Relaxed structures: In3Al2GaP3As3

A uniaxial stress strained In3Al2GaP3As3 along [001]. Positive strain is tensile. Indices refer to the conventional cell of the ordered crystal (Cm). The atoms and the rest of the lattice relaxed, so that the only stress is the imposed one.

In3Al2GaP3As3 (Cm), relaxed in PBE (CP2K):
{"group": "Cm", "cell": {"a": 7.181, "b": 12.439, "c": 7.173, "beta": 109.49}, "sites": [["Al", "4b", 0.3356, 0.1667, 0.5071], ["As", "2a", 0.4618, 0, 0.3898], ["As", "4b", 0.4639, 0.3327, 0.3901], ["Ga", "2a", 0.3354, 0.5, 0.5075], ["In", "2a", 0.3318, 0, 0.9938], ["In", "4b", 0.3313, 0.3332, 0.994], ["P", "2a", 0.4535, 0.5, 0.8604], ["P", "4b", 0.4529, 0.1667, 0.8581]]}

In3Al2GaP3As3 (Cm), -1% uniaxial strain along [001], relaxed in PBEsol (VASP):
{"group": "Cm", "cell": {"a": 7.071, "b": 12.304, "c": 6.994, "beta": 109.04}, "sites": [["Al", "4b", 0.3355, 0.1667, 0.5056], ["As", "2a", 0.4643, 0, 0.3902], ["As", "4b", 0.4637, 0.3336, 0.3901], ["Ga", "2a", 0.3354, 0.5, 0.5057], ["In", "2a", 0.3307, 0, 0.9936], ["In", "4b", 0.3306, 0.3335, 0.9936], ["P", "2a", 0.4534, 0.5, 0.8605], ["P", "4b", 0.4534, 0.1667, 0.8607]]}

In3Al2GaP3As3 (Cm), -1% uniaxial strain along [001], relaxed in PBE (CP2K):
{"group": "Cm", "cell": {"a": 7.174, "b": 12.48, "c": 7.101, "beta": 109.04}, "sites": [["Al", "4b", 0.3309, 0.1667, 0.4937], ["As", "2a", 0.2041, 0, 0.6095], ["As", "4b", 0.2019, 0.3327, 0.6093], ["Ga", "2a", 0.3313, 0.5, 0.4931], ["In", "2a", 0.3358, 0, 0.0068], ["In", "4b", 0.3362, 0.3332, 0.0066], ["P", "2a", 0.2133, 0.5, 0.139], ["P", "4b", 0.2138, 0.1666, 0.1413]]}

In3Al2GaP3As3 (Cm), -2% uniaxial strain along [001], relaxed in PBEsol (VASP):
{"group": "Cm", "cell": {"a": 7.063, "b": 12.35, "c": 6.923, "beta": 108.56}, "sites": [["Al", "4b", 0.3357, 0.1667, 0.5048], ["As", "2a", 0.4652, 0, 0.3911], ["As", "4b", 0.4647, 0.3336, 0.3908], ["Ga", "2a", 0.3356, 0.5, 0.505], ["In", "2a", 0.3297, 0, 0.993], ["In", "4b", 0.3295, 0.3335, 0.9929], ["P", "2a", 0.4532, 0.5, 0.8612], ["P", "4b", 0.4532, 0.1667, 0.8614]]}

In3Al2GaP3As3 (Cm), -2% uniaxial strain along [001], relaxed in PBE (CP2K):
{"group": "Cm", "cell": {"a": 7.166, "b": 12.526, "c": 7.029, "beta": 108.58}, "sites": [["Al", "4b", 0.3359, 0.1667, 0.5059], ["As", "2a", 0.4632, 0, 0.3913], ["As", "4b", 0.4656, 0.3327, 0.3914], ["Ga", "2a", 0.3352, 0.5, 0.5055], ["In", "2a", 0.33, 0, 0.9926], ["In", "4b", 0.3298, 0.3332, 0.9928], ["P", "2a", 0.4532, 0.5, 0.8613], ["P", "4b", 0.453, 0.1666, 0.8596]]}

In3Al2GaP3As3 (Cm), -3% uniaxial strain along [001], relaxed in PBEsol (VASP):
{"group": "Cm", "cell": {"a": 7.053, "b": 12.401, "c": 6.853, "beta": 108.03}, "sites": [["Al", "4b", 0.3307, 0.1668, 0.496], ["As", "2a", 0.2005, 0, 0.6081], ["As", "4b", 0.201, 0.3337, 0.6085], ["Ga", "2a", 0.3308, 0.5, 0.4957], ["In", "2a", 0.338, 0, 0.0077], ["In", "4b", 0.3382, 0.3334, 0.0078], ["P", "2a", 0.2137, 0.5, 0.138], ["P", "4b", 0.2136, 0.1667, 0.1379]]}

In3Al2GaP3As3 (Cm), -3% uniaxial strain along [001], relaxed in PBE (CP2K):
{"group": "Cm", "cell": {"a": 7.157, "b": 12.574, "c": 6.957, "beta": 108.09}, "sites": [["Al", "4b", 0.3307, 0.1668, 0.4949], ["As", "2a", 0.2031, 0, 0.6081], ["As", "4b", 0.2004, 0.3328, 0.6078], ["Ga", "2a", 0.332, 0.5, 0.4953], ["In", "2a", 0.3375, 0, 0.0083], ["In", "4b", 0.3374, 0.3332, 0.0078], ["P", "2a", 0.2135, 0.5, 0.138], ["P", "4b", 0.2134, 0.1666, 0.1397]]}

In3Al2GaP3As3 (Cm), -3% uniaxial strain along [001], other dimensions held, relaxed in PBEsol (VASP):
{"group": "Cm", "cell": {"a": 7.054, "b": 12.259, "c": 6.853, "beta": 108.96}, "sites": [["Al", "4b", 0.3314, 0.1667, 0.4964], ["As", "2a", 0.2006, 0, 0.6079], ["As", "4b", 0.2013, 0.3337, 0.6082], ["Ga", "2a", 0.3313, 0.5, 0.496], ["In", "2a", 0.3376, 0, 0.0076], ["In", "4b", 0.3378, 0.3334, 0.0077], ["P", "2a", 0.2132, 0.5, 0.138], ["P", "4b", 0.2132, 0.1667, 0.138]]}

In3Al2GaP3As3 (Cm), -3% uniaxial strain along [001], other dimensions held, relaxed in PBE (CP2K):
{"group": "Cm", "cell": {"a": 7.158, "b": 12.439, "c": 6.958, "beta": 108.95}, "sites": [["Al", "4b", 0.3354, 0.1667, 0.5047], ["As", "2a", 0.4636, 0, 0.3921], ["As", "4b", 0.466, 0.3328, 0.3924], ["Ga", "2a", 0.3345, 0.5, 0.5046], ["In", "2a", 0.3295, 0, 0.9918], ["In", "4b", 0.3295, 0.3332, 0.9923], ["P", "2a", 0.4537, 0.5, 0.8621], ["P", "4b", 0.4535, 0.1666, 0.8603]]}
